Relaxed structures: Mg2Zn3SSe4

Biaxial strain was applied to Mg2Zn3SSe4 in the (10-10) plane. Positive strain is tensile. Indices refer to the conventional cell of the ordered crystal (R3m). The atoms and the rest of the lattice relaxed, so that the only stress is the imposed one.

Mg2Zn3SSe4 (R3m), relaxed in PBE0:
{"group": "R3m", "cell": {"a": 4.049, "c": 49.984}, "sites": [["Mg", "3a", 0, 0, 0.2023], ["Mg", "3a", 0, 0, 0.7982], ["S", "3a", 0, 0, 0.9509], ["Se", "3a", 0, 0, 0.1509], ["Se", "3a", 0, 0, 0.3476], ["Se", "3a", 0, 0, 0.5547], ["Se", "3a", 0, 0, 0.7467], ["Zn", "3a", 0, 0, 0.3968], ["Zn", "3a", 0, 0, 0.604], ["Zn", "3a", 0, 0, 0.9979]]}

Mg2Zn3SSe4 (R3m), -1.6% biaxial strain in the (10-10) plane, relaxed in HSE06:
{"group": "Cm", "cell": {"a": 7.12, "b": 3.988, "c": 16.604, "beta": 98.95}, "sites": [["Mg", "2a", 0.1995, 0, 0.6046], ["Mg", "2a", 0.2957, 0.5, 0.3927], ["S", "2a", 0.0508, 0, 0.148], ["Se", "2a", 0.154, 0.5, 0.9577], ["Se", "2a", 0.2544, 0, 0.7602], ["Se", "2a", 0.35, 0.5, 0.5479], ["Se", "2a", 0.4466, 0, 0.3368], ["Zn", "2a", 0.0011, 0, 0.0058], ["Zn", "2a", 0.1018, 0.5, 0.8088], ["Zn", "2a", 0.3962, 0, 0.1876]]}

Mg2Zn3SSe4 (R3m), -1.6% biaxial strain in the (10-10) plane, relaxed in PBEsol:
{"group": "Cm", "cell": {"a": 7.054, "b": 3.948, "c": 16.506, "beta": 98.93}, "sites": [["Mg", "2a", 0.2002, 0, 0.6062], ["Mg", "2a", 0.2948, 0.5, 0.392], ["S", "2a", 0.0505, 0, 0.1473], ["Se", "2a", 0.1544, 0.5, 0.9584], ["Se", "2a", 0.2557, 0, 0.7623], ["Se", "2a", 0.3503, 0.5, 0.5476], ["Se", "2a", 0.4452, 0, 0.3342], ["Zn", "2a", 0.0012, 0, 0.0059], ["Zn", "2a", 0.1026, 0.5, 0.8103], ["Zn", "2a", 0.3951, 0, 0.1858]]}

Mg2Zn3SSe4 (R3m), -1.6% biaxial strain in the (10-10) plane, relaxed in r2SCAN:
{"group": "Cm", "cell": {"a": 7.089, "b": 3.971, "c": 16.541, "beta": 98.97}, "sites": [["Mg", "2a", 0.1997, 0, 0.6052], ["Mg", "2a", 0.2955, 0.5, 0.3923], ["S", "2a", 0.0506, 0, 0.1477], ["Se", "2a", 0.1541, 0.5, 0.9581], ["Se", "2a", 0.2548, 0, 0.7611], ["Se", "2a", 0.35, 0.5, 0.5478], ["Se", "2a", 0.4462, 0, 0.3358], ["Zn", "2a", 0.0011, 0, 0.0058], ["Zn", "2a", 0.1021, 0.5, 0.8095], ["Zn", "2a", 0.3958, 0, 0.1868]]}

Mg2Zn3SSe4 (R3m), -1.6% biaxial strain in the (10-10) plane, relaxed in r2SCAN+D3(BJ):
{"group": "Cm", "cell": {"a": 7.052, "b": 3.948, "c": 16.458, "beta": 99.0}, "sites": [["Mg", "2a", 0.2045, 0, 0.6076], ["Mg", "2a", 0.3003, 0.5, 0.3947], ["S", "2a", 0.4492, 0.5, 0.8522], ["Se", "2a", 0.0538, 0.5, 0.6643], ["Se", "2a", 0.15, 0, 0.4522], ["Se", "2a", 0.2452, 0.5, 0.2389], ["Se", "2a", 0.3458, 0, 0.0419], ["Zn", "2a", 0.1044, 0.5, 0.8134], ["Zn", "2a", 0.398, 0, 0.1905], ["Zn", "2a", 0.4989, 0.5, 0.9942]]}

Mg2Zn3SSe4 (R3m), -1.6% biaxial strain in the (10-10) plane, relaxed in PBE0:
{"group": "Cm", "cell": {"a": 7.114, "b": 3.985, "c": 16.596, "beta": 98.95}, "sites": [["Mg", "2a", 0.2044, 0, 0.6074], ["Mg", "2a", 0.3005, 0.5, 0.3953], ["S", "2a", 0.4492, 0.5, 0.8521], ["Se", "2a", 0.0535, 0.5, 0.6634], ["Se", "2a", 0.1499, 0, 0.4522], ["Se", "2a", 0.2455, 0.5, 0.2397], ["Se", "2a", 0.346, 0, 0.0422], ["Zn", "2a", 0.1039, 0.5, 0.8125], ["Zn", "2a", 0.3982, 0, 0.1911], ["Zn", "2a", 0.4989, 0.5, 0.9942]]}

Mg2Zn3SSe4 (R3m), -0.8% biaxial strain in the (10-10) plane, relaxed in HSE06:
{"group": "Cm", "cell": {"a": 7.069, "b": 4.021, "c": 16.718, "beta": 98.47}, "sites": [["Mg", "2a", 0.2033, 0, 0.6071], ["Mg", "2a", 0.2994, 0.5, 0.3951], ["S", "2a", 0.4501, 0.5, 0.8524], ["Se", "2a", 0.054, 0.5, 0.6636], ["Se", "2a", 0.1505, 0, 0.4524], ["Se", "2a", 0.2462, 0.5, 0.24], ["Se", "2a", 0.3468, 0, 0.0425], ["Zn", "2a", 0.1039, 0.5, 0.8121], ["Zn", "2a", 0.3975, 0, 0.1908], ["Zn", "2a", 0.4984, 0.5, 0.9939]]}

Mg2Zn3SSe4 (R3m), -0.8% biaxial strain in the (10-10) plane, relaxed in PBEsol:
{"group": "Cm", "cell": {"a": 7.001, "b": 3.98, "c": 16.619, "beta": 98.45}, "sites": [["Mg", "2a", 0.2038, 0, 0.6078], ["Mg", "2a", 0.2988, 0.5, 0.3935], ["S", "2a", 0.4503, 0.5, 0.8531], ["Se", "2a", 0.0551, 0.5, 0.6662], ["Se", "2a", 0.1504, 0, 0.4527], ["Se", "2a", 0.2452, 0.5, 0.2378], ["Se", "2a", 0.3465, 0, 0.0418], ["Zn", "2a", 0.1047, 0.5, 0.814], ["Zn", "2a", 0.3969, 0, 0.1893], ["Zn", "2a", 0.4983, 0.5, 0.9938]]}

Mg2Zn3SSe4 (R3m), -0.8% biaxial strain in the (10-10) plane, relaxed in r2SCAN:
{"group": "Cm", "cell": {"a": 7.039, "b": 4.003, "c": 16.654, "beta": 98.48}, "sites": [["Mg", "2a", 0.2034, 0, 0.6076], ["Mg", "2a", 0.2992, 0.5, 0.3945], ["S", "2a", 0.4502, 0.5, 0.8527], ["Se", "2a", 0.0544, 0.5, 0.6646], ["Se", "2a", 0.1505, 0, 0.4525], ["Se", "2a", 0.2458, 0.5, 0.2391], ["Se", "2a", 0.3467, 0, 0.0422], ["Zn", "2a", 0.1042, 0.5, 0.8129], ["Zn", "2a", 0.3973, 0, 0.1901], ["Zn", "2a", 0.4984, 0.5, 0.9939]]}

Mg2Zn3SSe4 (R3m), -0.8% biaxial strain in the (10-10) plane, relaxed in r2SCAN+D3(BJ):
{"group": "Cm", "cell": {"a": 7.0, "b": 3.98, "c": 16.57, "beta": 98.49}, "sites": [["Mg", "2a", 0.2009, 0, 0.6056], ["Mg", "2a", 0.2966, 0.5, 0.3925], ["S", "2a", 0.0499, 0, 0.1474], ["Se", "2a", 0.1533, 0.5, 0.9579], ["Se", "2a", 0.2542, 0, 0.7609], ["Se", "2a", 0.3495, 0.5, 0.5475], ["Se", "2a", 0.4456, 0, 0.3353], ["Zn", "2a", 0.0016, 0, 0.0061], ["Zn", "2a", 0.1027, 0.5, 0.8099], ["Zn", "2a", 0.3957, 0, 0.1869]]}

Mg2Zn3SSe4 (R3m), -0.8% biaxial strain in the (10-10) plane, relaxed in PBE0:
{"group": "Cm", "cell": {"a": 7.063, "b": 4.017, "c": 16.71, "beta": 98.47}, "sites": [["Mg", "2a", 0.2033, 0, 0.6072], ["Mg", "2a", 0.2994, 0.5, 0.395], ["S", "2a", 0.4501, 0.5, 0.8524], ["Se", "2a", 0.0541, 0.5, 0.6638], ["Se", "2a", 0.1504, 0, 0.4525], ["Se", "2a", 0.2461, 0.5, 0.2399], ["Se", "2a", 0.3468, 0, 0.0425], ["Zn", "2a", 0.1039, 0.5, 0.8123], ["Zn", "2a", 0.3975, 0, 0.1907], ["Zn", "2a", 0.4984, 0.5, 0.9939]]}

Mg2Zn3SSe4 (R3m), +0.8% biaxial strain in the (10-10) plane, relaxed in HSE06:
{"group": "Cm", "cell": {"a": 6.972, "b": 4.086, "c": 16.948, "beta": 97.52}, "sites": [["Mg", "2a", 0.2028, 0, 0.6054], ["Mg", "2a", 0.2985, 0.5, 0.3931], ["S", "2a", 0.0483, 0, 0.147], ["Se", "2a", 0.1517, 0.5, 0.9571], ["Se", "2a", 0.2528, 0, 0.7597], ["Se", "2a", 0.3487, 0.5, 0.5471], ["Se", "2a", 0.4447, 0, 0.3358], ["Zn", "2a", 0.0026, 0, 0.0066], ["Zn", "2a", 0.1039, 0.5, 0.8099], ["Zn", "2a", 0.3959, 0, 0.1883]]}

Mg2Zn3SSe4 (R3m), +0.8% biaxial strain in the (10-10) plane, relaxed in PBEsol:
{"group": "Cm", "cell": {"a": 6.9, "b": 4.045, "c": 16.847, "beta": 97.47}, "sites": [["Mg", "2a", 0.2015, 0, 0.6076], ["Mg", "2a", 0.2967, 0.5, 0.393], ["S", "2a", 0.452, 0.5, 0.8538], ["Se", "2a", 0.0561, 0.5, 0.667], ["Se", "2a", 0.1515, 0, 0.4533], ["Se", "2a", 0.2466, 0.5, 0.2381], ["Se", "2a", 0.3481, 0, 0.0422], ["Zn", "2a", 0.1046, 0.5, 0.8135], ["Zn", "2a", 0.3956, 0, 0.1885], ["Zn", "2a", 0.4973, 0.5, 0.9932]]}

Mg2Zn3SSe4 (R3m), +0.8% biaxial strain in the (10-10) plane, relaxed in r2SCAN:
{"group": "Cm", "cell": {"a": 6.941, "b": 4.068, "c": 16.882, "beta": 97.5}, "sites": [["Mg", "2a", 0.203, 0, 0.6059], ["Mg", "2a", 0.2984, 0.5, 0.3927], ["S", "2a", 0.0482, 0, 0.1466], ["Se", "2a", 0.1518, 0.5, 0.9575], ["Se", "2a", 0.2531, 0, 0.7607], ["Se", "2a", 0.3487, 0.5, 0.547], ["Se", "2a", 0.4444, 0, 0.3347], ["Zn", "2a", 0.0026, 0, 0.0067], ["Zn", "2a", 0.1041, 0.5, 0.8107], ["Zn", "2a", 0.3957, 0, 0.1876]]}

Mg2Zn3SSe4 (R3m), +0.8% biaxial strain in the (10-10) plane, relaxed in r2SCAN+D3(BJ):
{"group": "Cm", "cell": {"a": 6.9, "b": 4.045, "c": 16.796, "beta": 97.47}, "sites": [["Mg", "2a", 0.2016, 0, 0.6072], ["Mg", "2a", 0.2969, 0.5, 0.3939], ["S", "2a", 0.4519, 0.5, 0.8533], ["Se", "2a", 0.0557, 0.5, 0.6654], ["Se", "2a", 0.1514, 0, 0.4531], ["Se", "2a", 0.2469, 0.5, 0.2394], ["Se", "2a", 0.3482, 0, 0.0426], ["Zn", "2a", 0.1043, 0.5, 0.8126], ["Zn", "2a", 0.3958, 0, 0.1893], ["Zn", "2a", 0.4973, 0.5, 0.9933]]}

Mg2Zn3SSe4 (R3m), +0.8% biaxial strain in the (10-10) plane, relaxed in PBE0:
{"group": "Cm", "cell": {"a": 6.966, "b": 4.082, "c": 16.94, "beta": 97.52}, "sites": [["Mg", "2a", 0.2015, 0, 0.6069], ["Mg", "2a", 0.2971, 0.5, 0.3945], ["S", "2a", 0.4517, 0.5, 0.8531], ["Se", "2a", 0.0554, 0.5, 0.6644], ["Se", "2a", 0.1513, 0, 0.453], ["Se", "2a", 0.2471, 0.5, 0.2401], ["Se", "2a", 0.3483, 0, 0.0429], ["Zn", "2a", 0.1041, 0.5, 0.8118], ["Zn", "2a", 0.3961, 0, 0.19], ["Zn", "2a", 0.4974, 0.5, 0.9933]]}

Mg2Zn3SSe4 (R3m), +1.6% biaxial strain in the (10-10) plane, relaxed in HSE06:
{"group": "Cm", "cell": {"a": 6.926, "b": 4.118, "c": 17.065, "beta": 97.06}, "sites": [["Mg", "2a", 0.2007, 0, 0.6068], ["Mg", "2a", 0.2961, 0.5, 0.3945], ["S", "2a", 0.4525, 0.5, 0.8533], ["Se", "2a", 0.0561, 0.5, 0.6645], ["Se", "2a", 0.1517, 0, 0.4531], ["Se", "2a", 0.2475, 0.5, 0.2404], ["Se", "2a", 0.3489, 0, 0.0431], ["Zn", "2a", 0.1043, 0.5, 0.8115], ["Zn", "2a", 0.3954, 0, 0.1898], ["Zn", "2a", 0.4969, 0.5, 0.9931]]}

Mg2Zn3SSe4 (R3m), +1.6% biaxial strain in the (10-10) plane, relaxed in PBEsol:
{"group": "Cm", "cell": {"a": 6.852, "b": 4.077, "c": 16.961, "beta": 96.97}, "sites": [["Mg", "2a", 0.2006, 0, 0.6075], ["Mg", "2a", 0.2956, 0.5, 0.3928], ["S", "2a", 0.4528, 0.5, 0.8541], ["Se", "2a", 0.0568, 0.5, 0.6673], ["Se", "2a", 0.152, 0, 0.4535], ["Se", "2a", 0.2471, 0.5, 0.2382], ["Se", "2a", 0.3488, 0, 0.0424], ["Zn", "2a", 0.1046, 0.5, 0.8132], ["Zn", "2a", 0.3949, 0, 0.1881], ["Zn", "2a", 0.4968, 0.5, 0.9929]]}

Mg2Zn3SSe4 (R3m), +1.6% biaxial strain in the (10-10) plane, relaxed in r2SCAN:
{"group": "Cm", "cell": {"a": 6.895, "b": 4.1, "c": 16.997, "beta": 97.03}, "sites": [["Mg", "2a", 0.2008, 0, 0.6072], ["Mg", "2a", 0.2959, 0.5, 0.3939], ["S", "2a", 0.4526, 0.5, 0.8537], ["Se", "2a", 0.0564, 0.5, 0.6656], ["Se", "2a", 0.1517, 0, 0.4533], ["Se", "2a", 0.2473, 0.5, 0.2394], ["Se", "2a", 0.3488, 0, 0.0427], ["Zn", "2a", 0.1045, 0.5, 0.8122], ["Zn", "2a", 0.3952, 0, 0.189], ["Zn", "2a", 0.4969, 0.5, 0.993]]}

Mg2Zn3SSe4 (R3m), +1.6% biaxial strain in the (10-10) plane, relaxed in r2SCAN+D3(BJ):
{"group": "Cm", "cell": {"a": 6.853, "b": 4.077, "c": 16.909, "beta": 96.97}, "sites": [["Mg", "2a", 0.2042, 0, 0.6063], ["Mg", "2a", 0.2992, 0.5, 0.3929], ["S", "2a", 0.0472, 0, 0.1464], ["Se", "2a", 0.1511, 0.5, 0.9573], ["Se", "2a", 0.2527, 0, 0.7605], ["Se", "2a", 0.3483, 0.5, 0.5467], ["Se", "2a", 0.4435, 0, 0.3343], ["Zn", "2a", 0.0032, 0, 0.007], ["Zn", "2a", 0.105, 0.5, 0.811], ["Zn", "2a", 0.3956, 0, 0.1877]]}

Mg2Zn3SSe4 (R3m), +1.6% biaxial strain in the (10-10) plane, relaxed in PBE0:
{"group": "Cm", "cell": {"a": 6.919, "b": 4.114, "c": 17.056, "beta": 97.06}, "sites": [["Mg", "2a", 0.204, 0, 0.6057], ["Mg", "2a", 0.2993, 0.5, 0.3932], ["S", "2a", 0.0475, 0, 0.1466], ["Se", "2a", 0.1511, 0.5, 0.957], ["Se", "2a", 0.2525, 0, 0.7598], ["Se", "2a", 0.3483, 0.5, 0.5468], ["Se", "2a", 0.4439, 0, 0.3353], ["Zn", "2a", 0.0031, 0, 0.0069], ["Zn", "2a", 0.1047, 0.5, 0.8104], ["Zn", "2a", 0.3957, 0, 0.1884]]}

Mg2Zn3SSe4 (R3m), +1.6% biaxial strain in the (10-10) plane, other dimensions held, relaxed in HSE06:
{"group": "Cm", "cell": {"a": 7.02, "b": 4.118, "c": 17.097, "beta": 97.87}, "sites": [["Mg", "2a", 0.2029, 0, 0.6052], ["Mg", "2a", 0.2999, 0.5, 0.393], ["S", "2a", 0.0487, 0, 0.1468], ["Se", "2a", 0.1512, 0.5, 0.9571], ["Se", "2a", 0.2516, 0, 0.7598], ["Se", "2a", 0.3481, 0.5, 0.5471], ["Se", "2a", 0.4454, 0, 0.3358], ["Zn", "2a", 0.0026, 0, 0.0067], ["Zn", "2a", 0.1031, 0.5, 0.81], ["Zn", "2a", 0.3966, 0, 0.1885]]}

Mg2Zn3SSe4 (R3m), +1.6% biaxial strain in the (10-10) plane, other dimensions held, relaxed in PBEsol:
{"group": "Cm", "cell": {"a": 6.95, "b": 4.077, "c": 16.996, "beta": 97.83}, "sites": [["Mg", "2a", 0.2033, 0, 0.6069], ["Mg", "2a", 0.3001, 0.5, 0.3922], ["S", "2a", 0.0485, 0, 0.146], ["Se", "2a", 0.1513, 0.5, 0.9578], ["Se", "2a", 0.2519, 0, 0.7621], ["Se", "2a", 0.3477, 0.5, 0.5468], ["Se", "2a", 0.4448, 0, 0.333], ["Zn", "2a", 0.0027, 0, 0.0069], ["Zn", "2a", 0.1034, 0.5, 0.8117], ["Zn", "2a", 0.3963, 0, 0.1867]]}

Mg2Zn3SSe4 (R3m), +1.6% biaxial strain in the (10-10) plane, other dimensions held, relaxed in r2SCAN:
{"group": "Cm", "cell": {"a": 6.989, "b": 4.1, "c": 17.031, "beta": 97.86}, "sites": [["Mg", "2a", 0.203, 0, 0.6058], ["Mg", "2a", 0.2999, 0.5, 0.3925], ["S", "2a", 0.0486, 0, 0.1465], ["Se", "2a", 0.1513, 0.5, 0.9575], ["Se", "2a", 0.2517, 0, 0.7608], ["Se", "2a", 0.348, 0.5, 0.547], ["Se", "2a", 0.4452, 0, 0.3347], ["Zn", "2a", 0.0026, 0, 0.0067], ["Zn", "2a", 0.1033, 0.5, 0.8108], ["Zn", "2a", 0.3964, 0, 0.1878]]}

Mg2Zn3SSe4 (R3m), +1.6% biaxial strain in the (10-10) plane, other dimensions held, relaxed in r2SCAN+D3(BJ):
{"group": "Cm", "cell": {"a": 6.95, "b": 4.077, "c": 16.944, "beta": 97.86}, "sites": [["Mg", "2a", 0.2031, 0, 0.606], ["Mg", "2a", 0.3001, 0.5, 0.3926], ["S", "2a", 0.0486, 0, 0.1465], ["Se", "2a", 0.1512, 0.5, 0.9575], ["Se", "2a", 0.2515, 0, 0.7607], ["Se", "2a", 0.3478, 0.5, 0.5469], ["Se", "2a", 0.4452, 0, 0.3346], ["Zn", "2a", 0.0026, 0, 0.0067], ["Zn", "2a", 0.1032, 0.5, 0.8108], ["Zn", "2a", 0.3966, 0, 0.1876]]}

Mg2Zn3SSe4 (R3m), +1.6% biaxial strain in the (10-10) plane, other dimensions held, relaxed in PBE0:
{"group": "Cm", "cell": {"a": 7.014, "b": 4.114, "c": 17.088, "beta": 97.86}, "sites": [["Mg", "2a", 0.2029, 0, 0.6054], ["Mg", "2a", 0.3, 0.5, 0.3929], ["S", "2a", 0.0487, 0, 0.1468], ["Se", "2a", 0.1512, 0.5, 0.9572], ["Se", "2a", 0.2516, 0, 0.76], ["Se", "2a", 0.348, 0.5, 0.5471], ["Se", "2a", 0.4454, 0, 0.3356], ["Zn", "2a", 0.0026, 0, 0.0067], ["Zn", "2a", 0.1031, 0.5, 0.8102], ["Zn", "2a", 0.3966, 0, 0.1883]]}
